Relaxed structures: ZnS

In ZnS, a fraction x of the Zn atoms was replaced by Mg. Every composition used one cell of 8 atoms with 4 of these sites, and the atoms and the lattice relaxed.

ZnS (F-43m), relaxed in BLYP (Quantum ESPRESSO):
{"group": "F-43m", "cell": {"a": 5.538}, "sites": [["S", "4c", 0.25, 0.25, 0.25], ["Zn", "4a", 0, 0, 0]]}

ZnS (F-43m), relaxed in optB88-vdW (SIESTA):
{"group": "F-43m", "cell": {"a": 5.467}, "sites": [["S", "4c", 0.25, 0.25, 0.25], ["Zn", "4a", 0, 0, 0]]}

MgZn3S4 (P-43m), relaxed in PBEsol (VASP):
{"group": "P-43m", "cell": {"a": 5.431}, "sites": [["Mg", "1a", 0, 0, 0], ["S", "4e", 0.257, 0.257, 0.257], ["Zn", "3c", 0, 0.5, 0.5]]}

MgZn3S4 (P-43m), relaxed in optB88-vdW (SIESTA):
{"group": "P-43m", "cell": {"a": 5.534}, "sites": [["Mg", "1a", 0, 0, 0], ["S", "4e", 0.2551, 0.2551, 0.2551], ["Zn", "3c", 0, 0.5, 0.5]]}

MgZnS2 (P-4m2), relaxed in PBEsol (VASP):
{"group": "P-4m2", "cell": {"a": 3.882, "c": 5.531}, "sites": [["Mg", "1a", 0, 0, 0], ["S", "2g", 0, 0.5, 0.7359], ["Zn", "1c", 0.5, 0.5, 0.5]]}

MgZnS2 (P-4m2), relaxed in BLYP (Quantum ESPRESSO):
{"group": "P-4m2", "cell": {"a": 3.99, "c": 5.641}, "sites": [["Mg", "1a", 0, 0, 0], ["S", "2g", 0, 0.5, 0.7416], ["Zn", "1c", 0.5, 0.5, 0.5]]}

MgZnS2 (P-4m2), relaxed in optB88-vdW (SIESTA):
{"group": "P-4m2", "cell": {"a": 3.959, "c": 5.604}, "sites": [["Mg", "1a", 0, 0, 0], ["S", "2g", 0, 0.5, 0.74], ["Zn", "1c", 0.5, 0.5, 0.5]]}

Mg3ZnS4 (P-43m), relaxed in PBEsol (VASP):
{"group": "P-43m", "cell": {"a": 5.577}, "sites": [["Mg", "3d", 0, 0, 0.5], ["S", "4e", 0.2572, 0.2572, 0.7428], ["Zn", "1b", 0.5, 0.5, 0.5]]}

Mg3ZnS4 (P-43m), relaxed in optB88-vdW (SIESTA):
{"group": "P-43m", "cell": {"a": 5.661}, "sites": [["Mg", "3d", 0, 0, 0.5], ["S", "4e", 0.2548, 0.2548, 0.7452], ["Zn", "1b", 0.5, 0.5, 0.5]]}

MgS (F-43m), relaxed in PBEsol (VASP):
{"group": "F-43m", "cell": {"a": 5.649}, "sites": [["Mg", "4a", 0, 0, 0], ["S", "4c", 0.25, 0.25, 0.25]]}

MgS (F-43m), relaxed in BLYP (Quantum ESPRESSO):
{"group": "F-43m", "cell": {"a": 5.748}, "sites": [["Mg", "4a", 0, 0, 0], ["S", "4c", 0.25, 0.25, 0.25]]}

MgS (F-43m), relaxed in optB88-vdW (SIESTA):
{"group": "F-43m", "cell": {"a": 5.721}, "sites": [["Mg", "4a", 0, 0, 0], ["S", "4c", 0.25, 0.25, 0.25]]}
